Trigonal Cs2ZrBr3I3 from first principles

The starting structure is that of Cs2HfI6 (Fm-3m), with half of the I replaced by Br and Hf replaced by Zr in one ordered arrangement.

r2SCAN: meta-GGA DFT (VASP), gave the structure
HSE06@PBE: hybrid DFT (GPAW), at the r2SCAN geometry
PBEsol: plane-wave DFT (Quantum ESPRESSO), relaxed for itself
MACE-MPA-0: machine-learned potential, relaxed for itself

Computing times, on virtual CPUs of a shared Intel Xeon server
Method | k-points | One run
r2SCAN (VASP) | 4×4×4 | not given
PBEsol (Quantum ESPRESSO) | 4×4×4 | 2.7 min on 4 CPUs
TPSS (Quantum ESPRESSO) | 4×4×4 | 22 min on 2 CPUs
HSE06@PBE (GPAW) | 2×2×2 | not given
MACE-MPA-0 | n/a | under 1 s on 1 CPU
One run is the wall time to compute the 9-atom cell from scratch, at fixed geometry with those k-points, plus any analysis of its bands, orbitals and charges, which differs between methods.

Spin-orbit coupling is left out of the properties listed below, though the crystal holds I. The formation energy's elemental references include the Br2 molecule and the I2 molecule.

The crystal is trigonal (R3m). Its primitive cell in POSCAR format:
Cs2ZrBr3I3
1.0
0 -4.7132 6.5552
4.0817 2.3566 6.5552
-4.0817 2.3566 6.5552
Br Zr I Cs
3 1 3 2
Direct
0.7665 0.7665 0.2279
0.2279 0.7665 0.7665
0.7665 0.2279 0.7665
0.9948 0.9948 0.9948
0.7537 0.2466 0.2466
0.2466 0.2466 0.7537
0.2466 0.7537 0.2466
0.2498 0.2498 0.2498
0.7475 0.7475 0.7475

Zr has 3 Br at 2.62 and 3 I at 2.89 Å.

Method | Band gap (eV) | Formation energy (eV/atom) | Volume per atom (Å³) | Harmonic-mean hole mass (m_e)
r2SCAN | 2.32 | −1.836 | 42.04 | 0.82
HSE06@PBE | 3.26 | n/a | n/a | n/a
PBEsol | 1.86 | −1.656 | 39.31 | 0.68
MACE-MPA-0 | n/a | −1.637 | 44.76 | n/a

In r2SCAN the gap is nearly direct; the valence edge is mainly I p; the conduction edge is mainly Zr d.

At 0 K, MACE-MPA-0 finds a vibration that is very soft or unstable.